Relaxed structures: HfTi

Films of HfTi with (010) faces were cut to different thicknesses. Each has the bulk's composition, and bare surfaces. Indices refer to the conventional cell of the ordered crystal (Cm). On the hexagonal axes of the simpler crystal in which Ti and Hf aren't told apart, (010) is of the type {11-20}. The in-plane lattice was held at the bulk's, and all atoms relaxed.

The (010) surface of HfTi (Cm), 4.6 Å film, relaxed in PBEsol:
18
Lattice="7.1153 -0.0007 0 -2.6396 10.6036 0 0 0 16.0582" pbc="T T F"
Hf 5.543 0.074 6.552
Ti 5.545 3.38 6.65
Hf 2.182 6.981 6.554
Hf -1.005 7.25 6.57
Ti 2.152 3.811 6.671
Ti -0.969 10.335 6.702
Hf 3.477 1.613 8.029
Hf 0.452 1.987 8.029
Ti 0.107 5 8.029
Hf 4.266 5.488 8.029
Ti 3.993 8.518 8.029
Ti 1.09 9.157 8.029
Ti 5.545 3.38 9.408
Ti 2.152 3.811 9.387
Ti -0.969 10.335 9.356
Hf 5.543 0.074 9.507
Hf 2.182 6.981 9.504
Hf -1.005 7.25 9.488

The (010) surface of HfTi (Cm), 6.1 Å film, relaxed in PBEsol:
24
Lattice="7.1153 -0.0007 0 -2.6396 10.6036 0 0 0 17.5873" pbc="T T F"
Hf 5.561 0.054 6.561
Hf 2.166 6.984 6.627
Hf -0.964 7.276 6.6
Ti 5.466 3.35 6.687
Ti 2.225 3.86 6.681
Ti -1.047 10.268 6.741
Hf 3.41 1.522 7.994
Hf 0.479 2.062 8.044
Ti 0.133 4.985 8.096
Hf 4.331 5.553 8.066
Ti 4.012 8.537 8.106
Ti 1.083 9.166 8.131
Hf 5.651 0.251 9.521
Ti 5.332 3.235 9.482
Ti 2.403 3.865 9.457
Hf -0.841 7.364 9.543
Ti -1.186 10.287 9.491
Hf 2.09 6.824 9.593
Ti 0.272 4.966 10.846
Ti 4.146 8.652 10.901
Ti 0.905 9.162 10.906
Hf 3.486 1.682 10.96
Hf 0.355 1.974 10.987
Hf 4.241 5.356 11.026

The (010) surface of HfTi (Cm), 7.6 Å film, relaxed in PBEsol:
30
Lattice="7.1153 -0.0007 0 -2.6396 10.6036 0 0 0 19.1164" pbc="T T F"
Hf 5.576 0.071 6.556
Hf 2.159 6.975 6.58
Hf -0.966 7.265 6.591
Ti 5.492 3.368 6.678
Ti 2.212 3.864 6.71
Ti -1.047 10.264 6.781
Hf 3.435 1.539 8.032
Hf 0.484 2.056 8.039
Hf 4.313 5.542 8.047
Ti 0.086 4.969 8.123
Ti 3.971 8.501 8.077
Ti 1.118 9.181 8.105
Hf 5.698 0.238 9.558
Ti 5.366 3.262 9.558
Ti 2.323 3.807 9.558
Hf 2.04 6.783 9.558
Hf -0.891 7.409 9.558
Ti -1.063 10.357 9.558
Ti 0.086 4.969 10.994
Ti 3.971 8.501 11.039
Ti 1.118 9.181 11.012
Hf 3.435 1.539 11.084
Hf 0.484 2.056 11.077
Hf 4.313 5.542 11.069
Ti -1.047 10.264 12.336
Ti 5.492 3.368 12.439
Ti 2.212 3.864 12.406
Hf 2.159 6.975 12.536
Hf -0.966 7.265 12.526
Hf 5.576 0.071 12.56

The (010) surface of HfTi (Cm), 9.2 Å film, relaxed in PBEsol:
36
Lattice="7.1153 -0.0007 0 -2.6396 10.6036 0 0 0 20.6455" pbc="T T F"
Hf 5.574 0.06 6.551
Hf 2.141 6.976 6.6
Hf -0.975 7.247 6.568
Ti 5.5 3.367 6.674
Ti 2.202 3.872 6.701
Ti -1.065 10.234 6.796
Hf 3.433 1.542 7.994
Hf 4.317 5.538 8.027
Hf 0.486 2.055 8.052
Ti 0.097 4.969 8.142
Ti 3.98 8.505 8.064
Ti 1.105 9.188 8.129
Ti 5.355 3.252 9.535
Ti 2.355 3.828 9.541
Hf -0.877 7.401 9.53
Hf 5.674 0.22 9.552
Hf 2.087 6.823 9.589
Ti -1.107 10.349 9.59
Hf 3.406 1.521 11.057
Hf 0.442 2.099 11.115
Ti 0.213 5.048 11.056
Hf 4.354 5.521 11.093
Ti 4.035 8.554 11.11
Ti 1.035 9.13 11.105
Ti 2.424 3.886 12.516
Ti -1.222 10.271 12.504
Hf 5.637 0.236 12.618
Ti 5.299 3.203 12.581
Hf -0.834 7.357 12.593
Hf 2.113 6.844 12.651
Ti 0.255 4.932 13.85
Ti 0.882 9.174 13.944
Hf 3.46 1.675 14.046
Ti 4.18 8.669 13.971
Hf 0.345 1.945 14.078
Hf 4.254 5.361 14.094
